Trigonal Li3Ti2Ir3B from first principles

Li3Ti2Ir3B was modelled from Li3Zr2Ir3B (R3m; itself made from Zr2Ir6B by substitution) by replacing Zr by Ti.

Method
VASP relaxed the cell in PBEsol, with PBE PAW potentials (Li_sv, B, Ti_sv, Ir), a 520 eV cutoff, Gaussian smearing of 0.1 eV. A copy was also relaxed with the machine-learned potential PET-OMat-S.

Computing times, on virtual CPUs of a shared server
Method | k-points | One run
PBEsol (VASP) | 7×7×7 | 7.1 min on 2 CPUs
PET-OMat-S | n/a | under 1 s on 1 CPU
One run is the wall time to compute the 9-atom cell from scratch, at fixed geometry with those k-points, plus any analysis of its bands, orbitals and charges, which differs between methods.

The density of states is a broadened average over interpolated bands, and can be 20% or more from the value at the Fermi level itself. The spins were started parallel, and another order may lie lower.

Structure
The crystal is trigonal (R3m). Its primitive cell in POSCAR format:
Li3Ti2Ir3B
1.0
4.257 1.6007 -2.7726
4.257 1.6007 2.7726
4.257 -3.2015 0
Li B Ti Ir
3 1 2 3
Direct
0.2743 0.6893 0.2743
0.6893 0.2743 0.2743
0.2743 0.2743 0.6893
0.0225 0.0225 0.0225
0.2159 0.2159 0.2159
0.761 0.761 0.761
0.2626 0.75 0.75
0.75 0.75 0.2626
0.75 0.2626 0.75

Properties
Property | Method and value
Formation energy (eV/atom) | PBEsol gives −0.320, PET-OMat-S gives −0.372
Spin moment per atom (μB) | PBEsol gives 0.02
Volume per atom (Å³) | PBEsol gives 12.60, PET-OMat-S gives 12.93
Bulk modulus (GPa) | PET-OMat-S gives 141
Density of states at E_F (states/eV per atom) | PBEsol gives 0.65

It has no band gap in PBEsol.

Stability
At 0 K, PET-OMat-S finds no imaginary vibration in a supercell of 72 atoms.